Computed properties of VCo3Pd2 (C2/m)

VCo3Pd2 was derived from VNi5 (C2/m) by replacing 60% of the Ni by Co in an ordered pattern, then replacing Ni by Pd.

How was it computed?
We optimised the atoms and lattice with plane-wave PBEsol in VASP, keeping the symmetry. For comparison we relaxed it with the machine-learned potential PET-OMat-S.

Computing times, on virtual CPUs of a shared Intel Xeon server
Method | k-points | One run
PBEsol (VASP) | 13×13×9 | not given
r2SCAN (VASP) | 13×13×9 | not given
PET-OMat-S | n/a | under 1 s on 1 CPU
PBEsol+DMFT (w2dynamics) | 10×10×8 | 11 min on 16 CPUs
One run is the wall time to compute the 6-atom cell from scratch, at fixed geometry with those k-points, plus any analysis of its bands, orbitals and charges, which differs between methods. DMFT's k-points and times are for primitive cells, which can have fewer atoms, and one run covers its bands and all the iterations of its loop.

The spins were started parallel, and another order may lie lower.

Where are the atoms?
The crystal is monoclinic (C2/m). Its primitive cell in extended XYZ format, in Å:
6
Lattice="4.071 -1.8191 0.0203 4.071 1.8191 0.0203 -1.6288 0 4.8941" pbc="T T T"
V 0 0 0
Co -0.814 0 2.447
Co 2.435 0 0.813
Co 4.078 0 4.122
Pd 1.66 0 3.32
Pd 4.853 0 1.615

What does the calculation predict?
Property | Method and value
Formation energy (eV/atom) | PET-OMat-S gives −0.034
Volume per atom (Å³) | PET-OMat-S gives 12.65
Bulk modulus (GPa) | PET-OMat-S gives 174

Dynamical mean-field theory (PBEsol+DMFT in w2dynamics; U = 7.3 eV and J = 0.88 eV on Co d; U = 5.1 eV and J = 0.7 eV on Pd d; U = 4.9 eV and J = 0.64 eV on V d) describes the paramagnet at 600 K. Such results depend on U and J. The paramagnet is a Fermi liquid. It has a mass enhancement of 2.0 and no large unscreened d moment.

What is known of its stability?
At 0 K, PET-OMat-S finds no imaginary vibration in a supercell of 48 atoms.